Relaxed structures: UPTe

In UPTe, one P atom in 10 was replaced by As or Se. All runs used one cell of 30 atoms, in which the atoms and the lattice relaxed.

As substituting for P in UPTe (I4/mmm), 1 in 10, spin-polarized, relaxed in PBEsol:
{"group": "C2/m", "cell": {"a": 12.684, "b": 16.515, "c": 8.976, "beta": 134.65}, "sites": [["As", "2a", 0, 0, 0], ["P", "2b", 0, 0.5, 0], ["P", "4i", 0.0995, 0.5, 0.4014], ["P", "4i", 0.1048, 0, 0.4044], ["P", "4i", 0.1963, 0.5, 0.7903], ["P", "4i", 0.2013, 0, 0.8008], ["Te", "4h", 0, 0.3125, 0.5], ["Te", "8j", 0.0999, 0.1847, 0.9], ["Te", "8j", 0.1987, 0.3148, 0.2961], ["U", "4h", 0, 0.109, 0.5], ["U", "8j", 0.1001, 0.3905, 0.8984], ["U", "8j", 0.2044, 0.1132, 0.3073]]}

Se substituting for P in UPTe (I4/mmm), 1 in 10, spin-polarized, relaxed in PBEsol:
{"group": "C2/m", "cell": {"a": 12.701, "b": 16.51, "c": 8.975, "beta": 134.46}, "sites": [["P", "2b", 0, 0.5, 0], ["P", "4i", 0.0914, 0.5, 0.3941], ["P", "4i", 0.126, 0, 0.445], ["P", "4i", 0.1796, 0.5, 0.7769], ["P", "4i", 0.2073, 0, 0.7895], ["Se", "2a", 0, 0, 0], ["Te", "4h", 0, 0.3117, 0.5], ["Te", "8j", 0.099, 0.1823, 0.9004], ["Te", "8j", 0.1986, 0.3116, 0.2983], ["U", "4h", 0, 0.1114, 0.5], ["U", "8j", 0.1012, 0.3881, 0.9027], ["U", "8j", 0.207, 0.1096, 0.31]]}
